Relaxed structures: Zn4S3Se

One point defect at a time was put into Zn4S3Se: S vacancy (site 1 of 3); S vacancy (site 2 of 3); S vacancy (site 3 of 3). The perfect cell has 32 atoms. Its lattice was held, and the atoms relaxed.

Zn4S3Se (P3m1), relaxed in r2SCAN+rVV10 (our DFT code):
{"group": "P3m1", "cell": {"a": 3.838, "c": 12.613}, "sites": [["S", "1a", 0, 0, 0.0619], ["S", "1c", "2/3", "1/3", 0.3068], ["S", "1c", "2/3", "1/3", 0.817], ["Se", "1a", 0, 0, 0.5637], ["Zn", "1a", 0, 0, 0.2468], ["Zn", "1a", 0, 0, 0.7574], ["Zn", "1c", "2/3", "1/3", 0.0018], ["Zn", "1c", "2/3", "1/3", 0.4907]]}

A neutral S vacancy (site 1 of 3) in Zn4S3Se (P3m1), 32-atom cell, relaxed in r2SCAN (our DFT code):
{"group": "P3m1", "cell": {"a": 7.708, "c": 12.658}, "sites": [["S", "1a", 0, 0, 0.6927], ["S", "1c", "2/3", "1/3", 0.935], ["S", "3d", 0.0035, 0.5017, 0.6926], ["S", "3d", 0.1614, 0.3228, 0.9443], ["S", "3d", 0.5012, 0.0024, 0.1806], ["Se", "1c", "2/3", "1/3", 0.4369], ["Se", "3d", 0.1649, 0.3298, 0.43], ["Zn", "1a", 0, 0, 0.0436], ["Zn", "1a", 0, 0, 0.5093], ["Zn", "1c", "2/3", "1/3", 0.2429], ["Zn", "1c", "2/3", "1/3", 0.75], ["Zn", "3d", 0.0015, 0.5008, 0.9943], ["Zn", "3d", 0.003, 0.5015, 0.5069], ["Zn", "3d", 0.1616, 0.3233, 0.234], ["Zn", "3d", 0.165, 0.33, 0.758]]}

A neutral S vacancy (site 1 of 3) in Zn4S3Se (P3m1), 32-atom cell, relaxed in PBEsol (our DFT code):
{"group": "P3m1", "cell": {"a": 7.66, "c": 12.584}, "sites": [["S", "1a", 0, 0, 0.6931], ["S", "1c", "2/3", "1/3", 0.9348], ["S", "3d", 0.0038, 0.5019, 0.6928], ["S", "3d", 0.1611, 0.3222, 0.9449], ["S", "3d", 0.5012, 0.0024, 0.1807], ["Se", "1c", "2/3", "1/3", 0.437], ["Se", "3d", 0.1647, 0.3294, 0.4296], ["Zn", "1a", 0, 0, 0.0424], ["Zn", "1a", 0, 0, 0.5098], ["Zn", "1c", "2/3", "1/3", 0.2428], ["Zn", "1c", "2/3", "1/3", 0.7497], ["Zn", "3d", 0.0011, 0.5005, 0.9947], ["Zn", "3d", 0.0035, 0.5017, 0.507], ["Zn", "3d", 0.1603, 0.3206, 0.2331], ["Zn", "3d", 0.165, 0.3301, 0.7582]]}

A neutral S vacancy (site 1 of 3) in Zn4S3Se (P3m1), 32-atom cell, relaxed in r2SCAN+rVV10 (our DFT code):
{"group": "P3m1", "cell": {"a": 7.675, "c": 12.613}, "sites": [["S", "1a", 0, 0, 0.9347], ["S", "1b", "1/3", "2/3", 0.6928], ["S", "3d", 0.0114, 0.5057, 0.9448], ["S", "3d", 0.3312, 0.1656, 0.1808], ["S", "3d", 0.3372, 0.1686, 0.6926], ["Se", "1a", 0, 0, 0.437], ["Se", "3d", 0.0039, 0.5019, 0.4294], ["Zn", "1a", 0, 0, 0.243], ["Zn", "1a", 0, 0, 0.7496], ["Zn", "1b", "1/3", "2/3", 0.0444], ["Zn", "1b", "1/3", "2/3", 0.5095], ["Zn", "3d", 0.0034, 0.5017, 0.7583], ["Zn", "3d", 0.0136, 0.5068, 0.2333], ["Zn", "3d", 0.3346, 0.1673, 0.9946], ["Zn", "3d", 0.3368, 0.1684, 0.5068]]}

A neutral S vacancy (site 1 of 3) in Zn4S3Se (P3m1), 32-atom cell, relaxed in LDA (SIESTA):
{"group": "P3m1", "cell": {"a": 7.578, "c": 12.437}, "sites": [["S", "1a", 0, 0, 0.9333], ["S", "1b", "1/3", "2/3", 0.6942], ["S", "3d", 0.0155, 0.5078, 0.9483], ["S", "3d", 0.3307, 0.1654, 0.1809], ["S", "3d", 0.3393, 0.1697, 0.6932], ["Se", "1a", 0, 0, 0.4385], ["Se", "3d", 0.0061, 0.5031, 0.4256], ["Zn", "1a", 0, 0, 0.2428], ["Zn", "1a", 0, 0, 0.7475], ["Zn", "1b", "1/3", "2/3", 0.0544], ["Zn", "1b", "1/3", "2/3", 0.5112], ["Zn", "3d", 0.0043, 0.5022, 0.7607], ["Zn", "3d", 0.024, 0.512, 0.227], ["Zn", "3d", 0.3336, 0.1668, 0.995], ["Zn", "3d", 0.3406, 0.1703, 0.5065]]}

A neutral S vacancy (site 2 of 3) in Zn4S3Se (P3m1), 32-atom cell, relaxed in r2SCAN (our DFT code):
31
Lattice="7.7083 0 0 -3.8541 6.6756 0 0 0 12.6579" pbc="T T T"
Zn -0.013 4.557 -0.001
Zn 3.841 3.876 0.131
S 1.866 1.065 2.18
S 5.816 1.065 2.18
S -0.013 4.434 2.337
S 3.841 4.378 2.349
Zn 3.841 0.019 2.997
Zn 1.884 3.26 3.087
Zn 5.798 3.26 3.087
Zn 3.841 6.665 3.065
Se 7.695 0.019 5.518
Se 3.841 0.057 5.495
Se 1.933 3.35 5.558
Se 5.749 3.35 5.558
Zn -0.013 4.495 6.414
Zn 1.898 1.12 6.504
Zn 5.785 1.12 6.504
Zn 3.841 4.511 6.544
S 1.885 1.169 8.847
S 5.797 1.169 8.847
S -0.013 4.518 8.752
S 3.841 4.659 8.902
Zn -1.973 3.428 9.488
Zn 1.947 3.428 9.488
Zn 3.841 0.058 9.556
Zn -0.013 0.249 10.08
S -1.875 3.338 11.85
S 1.849 3.338 11.85
S 3.841 0.074 11.887
Zn 1.56 1.011 12.403
Zn 6.122 1.011 12.403

A neutral S vacancy (site 2 of 3) in Zn4S3Se (P3m1), 32-atom cell, relaxed in PBEsol (our DFT code):
31
Lattice="7.6601 0 0 -3.83 6.6338 0 0 0 12.5836" pbc="T T T"
Zn -0.013 4.524 0.001
Zn 3.817 3.875 0.121
S 1.856 1.057 2.159
S 5.778 1.057 2.159
S -0.013 4.405 2.326
S 3.817 4.353 2.337
Zn 3.817 0.019 2.976
Zn 3.817 6.622 3.042
Zn 1.875 3.236 3.065
Zn 5.759 3.236 3.065
Se 7.647 0.019 5.483
Se 3.817 0.06 5.46
Se 1.925 3.327 5.525
Se 5.71 3.327 5.525
Zn -0.013 4.467 6.374
Zn 1.884 1.111 6.475
Zn 5.75 1.111 6.475
Zn 3.817 4.485 6.514
S -0.013 4.49 8.698
S 1.869 1.159 8.803
S 5.765 1.159 8.803
S 3.817 4.64 8.857
Zn -1.96 3.407 9.431
Zn 1.934 3.407 9.431
Zn 3.817 0.057 9.5
Zn -0.013 0.244 10.034
S 3.817 0.074 11.82
S -1.859 3.314 11.776
S 1.833 3.314 11.776
Zn 1.56 1.002 12.326
Zn 6.074 1.002 12.326

A neutral S vacancy (site 2 of 3) in Zn4S3Se (P3m1), 32-atom cell, relaxed in r2SCAN+rVV10 (our DFT code):
31
Lattice="7.6751 0 0 -3.8376 6.6468 0 0 0 12.6132" pbc="T T T"
Zn -0.013 4.543 0
Zn 3.825 3.865 0.124
S 1.857 1.061 2.166
S 5.792 1.061 2.166
S -0.013 4.416 2.331
S 3.825 4.362 2.339
Zn 3.825 0.022 2.984
Zn 1.877 3.245 3.076
Zn 5.772 3.245 3.076
Zn 3.825 6.635 3.055
Se 7.662 0.019 5.496
Se 3.825 0.061 5.471
Se 1.927 3.335 5.538
Se 5.722 3.335 5.538
Zn -0.013 4.478 6.388
Zn 1.888 1.114 6.486
Zn 5.761 1.114 6.486
Zn 3.825 4.493 6.527
S -0.013 4.5 8.718
S 1.872 1.161 8.819
S 5.777 1.161 8.819
S 3.825 4.645 8.876
Zn 3.825 0.059 9.524
Zn -1.962 3.413 9.455
Zn 1.936 3.413 9.455
Zn -0.013 0.238 10.055
S 3.825 0.083 11.848
S -1.862 3.321 11.807
S 1.836 3.321 11.807
Zn 1.539 0.998 12.356
Zn 6.11 0.998 12.356

A neutral S vacancy (site 2 of 3) in Zn4S3Se (P3m1), 32-atom cell, relaxed in LDA (SIESTA):
31
Lattice="7.5778 0 0 -3.7889 6.5626 0 0 0 12.4366" pbc="T T T"
Zn -0.013 4.51 0.002
Zn 3.776 3.819 0.102
S 1.826 1.042 2.09
S 5.726 1.042 2.09
S 3.776 4.312 2.302
S -0.013 4.354 2.306
Zn 3.776 0.027 2.894
Zn 1.86 3.19 3.009
Zn 5.692 3.19 3.009
Zn 3.776 6.555 2.989
Se 7.565 0.016 5.407
Se 3.776 0.082 5.37
Se 1.91 3.283 5.461
Se 5.643 3.283 5.461
Zn -0.013 4.437 6.286
Zn 1.857 1.086 6.432
Zn 5.695 1.086 6.432
Zn 3.776 4.442 6.469
S -0.013 4.448 8.588
S 1.836 1.134 8.735
S 5.716 1.134 8.735
S 3.776 4.618 8.788
Zn -1.938 3.372 9.322
Zn 1.912 3.372 9.322
Zn 3.776 0.051 9.414
Zn -0.013 0.242 9.996
S -1.814 3.276 11.639
S 1.789 3.276 11.639
S 3.776 0.119 11.709
Zn 1.449 0.965 12.148
Zn 6.103 0.965 12.148

A neutral S vacancy (site 3 of 3) in Zn4S3Se (P3m1), 32-atom cell, relaxed in r2SCAN (our DFT code):
{"group": "P3m1", "cell": {"a": 7.708, "c": 12.658}, "sites": [["S", "1a", 0, 0, 0.1819], ["S", "1c", "2/3", "1/3", 0.9378], ["S", "3d", 0.0038, 0.5019, 0.1827], ["S", "3d", 0.165, 0.33, 0.931], ["S", "3d", 0.5014, 0.0028, 0.6892], ["Se", "1c", "2/3", "1/3", 0.4327], ["Se", "3d", 0.1573, 0.3145, 0.4444], ["Zn", "1a", 0, 0, 0.5646], ["Zn", "1a", 0, 0, 0.9974], ["Zn", "1c", "2/3", "1/3", 0.2394], ["Zn", "1c", "2/3", "1/3", 0.7527], ["Zn", "3d", 0.0023, 0.5012, 0.9961], ["Zn", "3d", 0.0036, 0.5018, 0.5026], ["Zn", "3d", 0.1641, 0.3281, 0.7444], ["Zn", "3d", 0.1649, 0.3299, 0.2481]]}

A neutral S vacancy (site 3 of 3) in Zn4S3Se (P3m1), 32-atom cell, relaxed in PBEsol (our DFT code):
{"group": "P3m1", "cell": {"a": 7.66, "c": 12.584}, "sites": [["S", "1a", 0, 0, 0.1818], ["S", "1c", "2/3", "1/3", 0.938], ["S", "3d", 0.0041, 0.5021, 0.1827], ["S", "3d", 0.165, 0.3299, 0.9308], ["S", "3d", 0.5015, 0.0031, 0.689], ["Se", "1c", "2/3", "1/3", 0.4323], ["Se", "3d", 0.1561, 0.3121, 0.445], ["Zn", "1a", 0, 0, 0.5668], ["Zn", "1a", 0, 0, 0.9972], ["Zn", "1c", "2/3", "1/3", 0.2389], ["Zn", "1c", "2/3", "1/3", 0.7528], ["Zn", "3d", 0.0027, 0.5013, 0.996], ["Zn", "3d", 0.0038, 0.5019, 0.5027], ["Zn", "3d", 0.1635, 0.327, 0.7439], ["Zn", "3d", 0.1648, 0.3296, 0.2482]]}

A neutral S vacancy (site 3 of 3) in Zn4S3Se (P3m1), 32-atom cell, relaxed in r2SCAN+rVV10 (our DFT code):
{"group": "P3m1", "cell": {"a": 7.675, "c": 12.613}, "sites": [["S", "1a", 0, 0, 0.182], ["S", "1c", "2/3", "1/3", 0.9379], ["S", "3d", 0.0042, 0.5021, 0.1826], ["S", "3d", 0.1648, 0.3297, 0.9306], ["S", "3d", 0.5013, 0.0027, 0.6893], ["Se", "1c", "2/3", "1/3", 0.4323], ["Se", "3d", 0.1568, 0.3136, 0.4448], ["Zn", "1a", 0, 0, 0.5655], ["Zn", "1a", 0, 0, 0.9977], ["Zn", "1c", "2/3", "1/3", 0.239], ["Zn", "1c", "2/3", "1/3", 0.7527], ["Zn", "3d", 0.0027, 0.5014, 0.9959], ["Zn", "3d", 0.0034, 0.5017, 0.503], ["Zn", "3d", 0.1624, 0.3248, 0.7438], ["Zn", "3d", 0.1649, 0.3298, 0.2485]]}

A neutral S vacancy (site 3 of 3) in Zn4S3Se (P3m1), 32-atom cell, relaxed in LDA (SIESTA):
{"group": "P3m1", "cell": {"a": 7.578, "c": 12.437}, "sites": [["S", "1a", 0, 0, 0.1823], ["S", "1c", "2/3", "1/3", 0.9388], ["S", "3d", 0.0062, 0.5031, 0.1824], ["S", "3d", 0.164, 0.3279, 0.9284], ["S", "3d", 0.5013, 0.0026, 0.69], ["Se", "1c", "2/3", "1/3", 0.4297], ["Se", "3d", 0.154, 0.3079, 0.4479], ["Zn", "1a", 0, 0, 0.5763], ["Zn", "1a", 0, 0, 0.9977], ["Zn", "1c", "2/3", "1/3", 0.235], ["Zn", "1c", "2/3", "1/3", 0.7526], ["Zn", "3d", 0.0024, 0.5012, 0.5045], ["Zn", "3d", 0.0046, 0.5023, 0.9942], ["Zn", "3d", 0.1568, 0.3136, 0.7401], ["Zn", "3d", 0.1643, 0.3286, 0.2491]]}
